Relaxed structures: W3MoS4Se4

In W3MoS4Se4, one Se atom in 8 (site 1 of 2) was replaced by Cl, Sb or Te. All runs used one cell of 24 atoms, in which the atoms and the lattice relaxed.

Cl substituting for Se (site 1 of 2) in W3MoS4Se4 (Pmm2), 1 in 8, relaxed in rev-vdW-DF2 (VASP):
24
Lattice="6.431 0 0 -3.2155 -0.0035 -5.5703 0 12.6597 0.0088" pbc="T T T"
W -1.608 0.009 -4.64
W 1.608 0.005 -4.649
S -1.608 4.76 -4.64
S 1.608 4.759 -4.643
S -1.608 7.884 -4.641
S 1.608 7.884 -4.641
Se -0.002 1.743 -3.715
Se 3.218 1.743 -3.715
Mo 0 6.322 -3.715
Mo 3.215 6.322 -3.715
Se 0.013 10.942 -3.696
Se 3.203 10.942 -3.696
W -0.006 0.007 -1.853
W 3.222 0.007 -1.853
S 0.001 7.883 -1.852
S 3.215 7.883 -1.852
S -0.002 4.764 -1.849
S 3.217 4.764 -1.849
Se 1.608 1.745 -0.925
Cl 4.823 1.667 -0.93
W 1.608 6.324 -0.919
W 4.823 6.326 -0.92
Se 1.608 10.944 -0.932
Se 4.823 10.928 -0.918

Sb substituting for Se (site 1 of 2) in W3MoS4Se4 (Pmm2), 1 in 8, spin-polarized, relaxed in rev-vdW-DF2 (VASP):
24
Lattice="6.4665 0 0 -3.2332 0.0037 -5.6006 0 12.9359 -0.0107" pbc="T T T"
S -1.617 4.948 -4.679
S 1.617 4.953 -4.673
S -1.617 8.059 -4.677
S 1.617 8.058 -4.68
W -1.617 12.884 -4.675
W 1.617 12.867 -4.708
Se -0.004 1.651 -3.732
Se 3.237 1.651 -3.732
Mo -0.001 6.507 -3.749
Mo 3.234 6.507 -3.749
Se 0.002 11.167 -3.741
Se 3.231 11.167 -3.741
S 0.006 4.953 -1.877
S 3.228 4.953 -1.877
S -0.002 8.054 -1.871
S 3.235 8.054 -1.871
W -0.029 12.866 -1.858
W 3.263 12.866 -1.858
Se 1.617 1.649 -0.925
Sb 4.85 2.028 -0.928
W 1.617 6.505 -0.934
W 4.85 6.498 -0.935
Se 4.85 11.136 -0.942
Se 1.617 11.166 -0.945

Te substituting for Se (site 1 of 2) in W3MoS4Se4 (Pmm2), 1 in 8, relaxed in rev-vdW-DF2 (VASP):
24
Lattice="6.4928 0 0 -3.2464 -0.0011 -5.6233 0 12.839 0.0027" pbc="T T T"
S -1.623 4.894 -4.69
S 1.623 4.898 -4.684
S -1.623 7.995 -4.69
S 1.623 7.994 -4.692
W -1.623 12.794 -4.681
W 1.623 12.788 -4.666
Mo -0.001 6.447 -3.757
Mo 3.247 6.447 -3.757
Se 0 1.663 -3.747
Se 3.247 1.663 -3.747
Se -0.005 11.077 -3.747
Se 3.251 11.077 -3.747
S 0.005 4.901 -1.875
S 3.241 4.901 -1.875
S -0.002 7.993 -1.871
S 3.248 7.993 -1.871
W 0.013 12.789 -1.877
W 3.233 12.789 -1.877
Se 1.623 1.663 -0.935
Te 4.87 1.892 -0.935
W 1.623 6.448 -0.93
W 4.87 6.442 -0.931
Se 1.623 11.078 -0.927
Se 4.87 11.105 -0.932
